Relaxed structures: Zr2TaC3

In Zr2TaC3, every Ta atom was replaced by Ti or Hf. Each began in the structure of Zr2TaC3, and the atoms and the lattice relaxed within its symmetry.

Zr2TaC3 (I4/mmm), relaxed in PBE (VASP):
{"group": "I4/mmm", "cell": {"a": 3.273, "c": 13.859}, "sites": [["C", "2b", 0, 0, 0.5], ["C", "4e", 0, 0, 0.1618], ["Ta", "2a", 0, 0, 0], ["Zr", "4e", 0, 0, 0.3343]]}

Zr2TiC3 (I4/mmm), relaxed in PBE (VASP):
{"group": "I4/mmm", "cell": {"a": 3.263, "c": 13.758}, "sites": [["C", "2b", 0, 0, 0.5], ["C", "4e", 0, 0, 0.1613], ["Ti", "2a", 0, 0, 0], ["Zr", "4e", 0, 0, 0.3365]]}

Zr2HfC3 (I4/mmm), held on the lattice of Zr2TaC3, relaxed in PBE (VASP):
{"group": "I4/mmm", "cell": {"a": 3.273, "c": 13.859}, "sites": [["C", "2b", 0, 0, 0.5], ["C", "4e", 0, 0, 0.1657], ["Hf", "2a", 0, 0, 0], ["Zr", "4e", 0, 0, 0.3337]]}
